Relaxed structures: Al4Sb2AsP

In Al4Sb2AsP, one Al atom in 16 was replaced by Mg or Cd. All runs used one cell of 32 atoms, in which the atoms and the lattice relaxed.

Mg substituting for Al in Al4Sb2AsP (P-42m), 1 in 16, relaxed in PBE (VASP):
32
Lattice="-5.9649 6.036 -5.9649 5.8104 6.0274 -5.8191 5.8191 -6.0274 -5.8104" pbc="T T T"
Al 5.768 3.134 -14.647
As 4.258 4.555 -13.21
Sb 7.206 1.515 -13.131
Al 2.766 3.175 -11.734
Al -0.115 5.882 -11.745
Al 5.771 5.86 -11.676
Mg -0.1 11.754 -11.729
Sb 4.27 1.519 -10.275
P 1.326 4.546 -10.304
P 1.456 -1.58 -10.173
P 7.243 -1.482 -10.228
Al -0.104 3.175 -8.864
Al 2.777 5.854 -8.853
Al 5.828 -2.851 -8.796
Al 2.831 -0.177 -8.799
Al 8.709 -0.132 -8.78
Al 5.761 3.145 -8.811
Sb 1.354 1.519 -7.359
As 4.238 4.498 -7.391
As -1.58 4.555 -7.371
Sb 7.248 -4.441 -7.261
As 4.344 -1.48 -7.286
Sb 7.265 1.552 -7.275
Al -3.017 3.134 -5.861
Al 2.819 3.145 -5.868
Al -0.046 5.86 -5.859
Al 2.834 -2.851 -5.802
Sb 4.368 -4.441 -4.381
P 1.401 -1.482 -4.386
Sb -1.502 1.515 -4.423
Sb 4.355 1.552 -4.364
Al 2.849 -0.132 -2.92

Cd substituting for Al in Al4Sb2AsP (P-42m), 1 in 16, relaxed in PBE (VASP):
32
Lattice="-5.9461 6.0325 -5.9461 5.8529 6.0197 -5.8657 5.8657 -6.0197 -5.8529" pbc="T T T"
Al 5.862 3.136 -14.708
As 4.343 4.543 -13.261
Sb 7.296 1.5 -13.202
Al 2.848 3.187 -11.761
Al -0.052 5.878 -11.771
Cd -0.038 11.812 -11.757
Al 5.843 5.877 -11.735
Sb 4.332 1.501 -10.32
P 1.387 4.538 -10.332
P 7.275 4.536 -10.274
P 1.517 -1.593 -10.201
Al 5.882 -2.835 -8.855
Al 5.828 3.141 -8.868
Al -0.042 3.187 -8.871
Al 2.836 5.867 -8.883
Al 2.883 -0.161 -8.836
Al 8.766 -0.147 -8.835
Sb 7.349 -4.423 -7.355
Sb 1.398 1.501 -7.386
As -1.543 4.543 -7.376
As 4.277 4.455 -7.442
As 4.393 -1.488 -7.326
Sb 7.318 1.538 -7.328
Al -2.99 3.136 -5.856
Al 2.85 3.141 -5.891
Al -0.016 5.877 -5.876
Al 2.863 -2.835 -5.836
Sb 4.364 -4.423 -4.37
Sb -1.483 1.5 -4.423
Sb 4.39 1.538 -4.4
P 1.445 4.536 -4.443
Al 2.884 -0.147 -2.953
